Relaxed structures: SnSi2

The crystal structure of SnSi2 was changed from Imm2 to MoSi2 type, AlB2 type or fluorite. The composition was held, and the atoms and the lattice relaxed within each structure's symmetry.

SnSi2 (Imm2), relaxed in PBE (GPAW):
{"group": "Imm2", "cell": {"a": 4.137, "b": 12.412, "c": 5.87}, "sites": [["Si", "2a", 0, 0, 0.4991], ["Si", "2b", 0, 0.5, 0.2184], ["Si", "4d", 0, 0.1558, 0.2664], ["Sn", "4d", 0, 0.3357, 0.4999]]}

SnSi2 (I4/mmm), relaxed in PBE (GPAW):
{"group": "I4/mmm", "cell": {"a": 3.377, "c": 10.362}, "sites": [["Si", "4e", 0, 0, 0.2895], ["Sn", "2a", 0, 0, 0]]}

SnSi2 (P6/mmm), unstable to distortion according to a learned potential, relaxed in PBE (GPAW):
{"group": "P6/mmm", "cell": {"a": 4.237, "c": 3.911}, "sites": [["Si", "2d", "1/3", "2/3", 0.5], ["Sn", "1a", 0, 0, 0]]}

SnSi2 (Fm-3m), unstable to distortion according to a learned potential, relaxed in PBE (GPAW):
{"group": "Fm-3m", "cell": {"a": 6.555}, "sites": [["Si", "8c", 0.25, 0.25, 0.25], ["Sn", "4a", 0, 0, 0]]}
